Relaxed structures: TaNb2P3

Biaxial strain was applied to TaNb2P3 in the (001) plane. Positive strain is tensile. Indices refer to the conventional cell of the ordered crystal (Fdd2). On the tetragonal axes of the simpler crystal in which Nb and Ta aren't told apart, (001) is of the type {001}. The atoms and the rest of the lattice relaxed, so that the only stress is the imposed one.

TaNb2P3 (Fdd2), -0.75% biaxial strain in the (001) plane, relaxed in PBEsol (VASP):
{"group": "Fdd2", "cell": {"a": 4.655, "b": 13.964, "c": 11.365}, "sites": [["Nb", "16b", 0.0003, 0.1666, 0.2505], ["P", "8a", 0, 0, 0.1674], ["P", "16b", 0.0002, 0.1667, 0.6673], ["Ta", "8a", 0, 0, 0.7503]]}

TaNb2P3 (Fdd2), +0.75% biaxial strain in the (001) plane, relaxed in PBEsol (VASP):
{"group": "Fdd2", "cell": {"a": 4.725, "b": 14.175, "c": 11.197}, "sites": [["Nb", "16b", 0.0003, 0.1667, 0.7488], ["P", "8a", 0, 0, 0.6672], ["P", "16b", 0, 0.1667, 0.1669], ["Ta", "8a", 0, 0, 0.2485]]}

TaNb2P3 (Fdd2), +1.5% biaxial strain in the (001) plane, relaxed in PBEsol (VASP):
{"group": "Fdd2", "cell": {"a": 4.76, "b": 14.281, "c": 11.126}, "sites": [["Nb", "16b", 0.0003, 0.1667, 0.2496], ["P", "8a", 0, 0, 0.1685], ["P", "16b", 0.0001, 0.3333, 0.1682], ["Ta", "8a", 0, 0, 0.7492]]}

TaNb2P3 (Fdd2), +1.5% biaxial strain in the (001) plane, other dimensions held, relaxed in PBEsol (VASP):
{"group": "Fdd2", "cell": {"a": 4.76, "b": 14.281, "c": 11.281}, "sites": [["Nb", "16b", 0.0003, 0.1667, 0.2499], ["P", "8a", 0, 0, 0.1682], ["P", "16b", 0.0001, 0.3333, 0.1678], ["Ta", "8a", 0, 0, 0.7496]]}
